Relaxed structures: TiNiGe

In TiNiGe, every Ti atom was replaced by Zr or Hf. Each began in the structure of TiNiGe, and the atoms and the lattice relaxed within its symmetry.

TiNiGe (F-43m), relaxed in vdW-DF2 (SIESTA):
{"group": "F-43m", "cell": {"a": 5.785}, "sites": [["Ge", "4a", 0, 0, 0], ["Ni", "4d", 0.25, 0.25, 0.75], ["Ti", "4b", 0, 0, 0.5]]}

ZrNiGe (F-43m), relaxed in vdW-DF2 (SIESTA):
{"group": "F-43m", "cell": {"a": 6.029}, "sites": [["Ge", "4a", 0, 0, 0], ["Ni", "4d", 0.25, 0.25, 0.75], ["Zr", "4b", 0, 0, 0.5]]}

HfNiGe (F-43m), relaxed in rSCAN (GPAW):
{"group": "F-43m", "cell": {"a": 5.813}, "sites": [["Ge", "4a", 0, 0, 0], ["Hf", "4b", 0, 0, 0.5], ["Ni", "4d", 0.25, 0.25, 0.75]]}

HfNiGe (F-43m), relaxed in vdW-DF2 (SIESTA):
{"group": "F-43m", "cell": {"a": 5.99}, "sites": [["Ge", "4a", 0, 0, 0], ["Hf", "4b", 0, 0, 0.5], ["Ni", "4d", 0.25, 0.25, 0.75]]}

HfNiGe (F-43m), held on the lattice of TiNiGe, spin-polarized, relaxed in PBEsol (VASP):
{"group": "F-43m", "cell": {"a": 5.592}, "sites": [["Ge", "4a", 0, 0, 0], ["Hf", "4b", 0, 0, 0.5], ["Ni", "4d", 0.25, 0.25, 0.75]]}

HfNiGe (F-43m), held on the lattice of TiNiGe, spin-polarized, relaxed in PBE (Quantum ESPRESSO):
{"group": "F-43m", "cell": {"a": 5.665}, "sites": [["Ge", "4a", 0, 0, 0], ["Hf", "4b", 0, 0, 0.5], ["Ni", "4d", 0.25, 0.25, 0.75]]}

HfNiGe (F-43m), held on the lattice of TiNiGe, spin-polarized, relaxed in vdW-DF2 (SIESTA):
{"group": "F-43m", "cell": {"a": 5.785}, "sites": [["Ge", "4a", 0, 0, 0], ["Hf", "4b", 0, 0, 0.5], ["Ni", "4d", 0.25, 0.25, 0.75]]}
